Relaxed structures: Nb3S4

Sheets with different numbers of (0001) layers were taken from layered Nb3S4, stacked as in the bulk. Each sheet stands free in vacuum, and its atoms and in-plane lattice relaxed.

Nb3S4 (P-3m1), relaxed in r2SCAN+D3(BJ) (our DFT code):
{"group": "P-3m1", "cell": {"a": 3.286, "c": 12.671}, "sites": [["Nb", "1a", 0, 0, 0], ["Nb", "2c", 0, 0, 0.2611], ["S", "2d", "1/3", "2/3", 0.1314], ["S", "2d", "1/3", "2/3", 0.3845]]}

Nb3S4 (P-3m1), relaxed in rVV10 (our DFT code):
{"group": "P-3m1", "cell": {"a": 3.333, "c": 12.833}, "sites": [["Nb", "1a", 0, 0, 0], ["Nb", "2c", 0, 0, 0.2625], ["S", "2d", "1/3", "2/3", 0.1323], ["S", "2d", "1/3", "2/3", 0.3859]]}

Nb3S4 (P-3m1), relaxed in vdW-DF3-opt2 (Quantum ESPRESSO):
{"group": "P-3m1", "cell": {"a": 3.283, "c": 12.673}, "sites": [["Nb", "1a", 0, 0, 0], ["Nb", "2c", 0, 0, 0.262], ["S", "2d", "1/3", "2/3", 0.1321], ["S", "2d", "1/3", "2/3", 0.3866]]}

Nb3S4 (P-3m1), relaxed in r2SCAN+D3(BJ)-ATM+SOC (our DFT code):
{"group": "P-3m1", "cell": {"a": 3.292, "c": 12.765}, "sites": [["Nb", "1a", 0, 0, 0], ["Nb", "2c", 0, 0, 0.2593], ["S", "2d", "1/3", "2/3", 0.1306], ["S", "2d", "1/3", "2/3", 0.3819]]}

A sheet of Nb3S4 (P-3m1), 1 layer, relaxed in r2SCAN+D3(BJ) (our DFT code):
7
Lattice="3.285 0 0 -1.6425 2.8449 0 0 0 22.9058" pbc="T T F"
S 0 1.897 6.571
Nb 0 0 8.144
S 0 1.897 9.783
Nb 0 0 11.453
S 1.643 0.948 13.122
Nb 0 0 14.762
S 1.643 0.948 16.334

A sheet of Nb3S4 (P-3m1), 1 layer, relaxed in rVV10 (our DFT code):
7
Lattice="3.3303 0 0 -1.6652 2.8842 0 0 0 22.9058" pbc="T T F"
S 0 1.923 6.495
Nb 0 0 8.087
S 0 1.923 9.753
Nb 0 0 11.453
S 1.665 0.961 13.153
Nb 0 0 14.819
S 1.665 0.961 16.411

A sheet of Nb3S4 (P-3m1), 1 layer, relaxed in vdW-DF3-opt2 (Quantum ESPRESSO):
7
Lattice="3.28 0 0 -1.64 2.8406 0 0 0 22.9058" pbc="T T F"
S 0 1.894 6.548
Nb 0 0 8.135
S 0 1.894 9.775
Nb 0 0 11.453
S 1.64 0.947 13.13
Nb 0 0 14.77
S 1.64 0.947 16.358

A sheet of Nb3S4 (P-3m1), 1 layer, relaxed in r2SCAN+D3(BJ)-ATM+SOC (our DFT code):
7
Lattice="3.2903 0 0 -1.6451 2.8495 0 0 0 22.9058" pbc="T T F"
S 0 1.9 6.573
Nb 0 0 8.144
S 0 1.9 9.783
Nb 0 0 11.453
S 1.645 0.95 13.123
Nb 0 0 14.762
S 1.645 0.95 16.333

A sheet of Nb3S4 (P-3m1), 2 layers, relaxed in r2SCAN+D3(BJ) (our DFT code):
14
Lattice="3.286 0 0 -1.643 2.8458 0 0 0 35.7354" pbc="T T F"
S 0 1.897 6.651
Nb 0 0 8.223
S 0 1.897 9.861
Nb 0 0 11.529
S 1.643 0.949 13.199
Nb 0 0 14.84
S 1.643 0.949 16.404
S 0 1.897 19.331
Nb 0 0 20.896
S 0 1.897 22.536
Nb 0 0 24.206
S 1.643 0.949 25.874
Nb 0 0 27.512
S 1.643 0.949 29.084

A sheet of Nb3S4 (P-3m1), 2 layers, relaxed in rVV10 (our DFT code):
14
Lattice="3.3326 0 0 -1.6663 2.8861 0 0 0 35.7354" pbc="T T F"
S 0 1.924 6.498
Nb 0 0 8.087
S 0 1.924 9.752
Nb 0 0 11.451
S 1.666 0.962 13.153
Nb 0 0 14.822
S 1.666 0.962 16.406
S 0 1.924 19.329
Nb 0 0 20.913
S 0 1.924 22.583
Nb 0 0 24.284
S 1.666 0.962 25.983
Nb 0 0 27.648
S 1.666 0.962 29.237

A sheet of Nb3S4 (P-3m1), 2 layers, relaxed in vdW-DF3-opt2 (Quantum ESPRESSO):
14
Lattice="3.2826 0 0 -1.6413 2.8429 0 0 0 35.7354" pbc="T T F"
S 0 1.895 6.631
Nb 0 0 8.216
S 0 1.895 9.854
Nb 0 0 11.53
S 1.641 0.948 13.208
Nb 0 0 14.852
S 1.641 0.948 16.432
S 0 1.895 19.303
Nb 0 0 20.884
S 0 1.895 22.527
Nb 0 0 24.206
S 1.641 0.948 25.881
Nb 0 0 27.52
S 1.641 0.948 29.105

A sheet of Nb3S4 (P-3m1), 2 layers, relaxed in r2SCAN+D3(BJ)-ATM+SOC (our DFT code):
14
Lattice="3.2917 0 0 -1.6459 2.8507 0 0 0 35.7354" pbc="T T F"
S 0 1.9 6.606
Nb 0 0 8.176
S 0 1.9 9.814
Nb 0 0 11.482
S 1.646 0.95 13.153
Nb 0 0 14.795
S 1.646 0.95 16.36
S 0 1.9 19.376
Nb 0 0 20.941
S 0 1.9 22.582
Nb 0 0 24.253
S 1.646 0.95 25.922
Nb 0 0 27.56
S 1.646 0.95 29.13
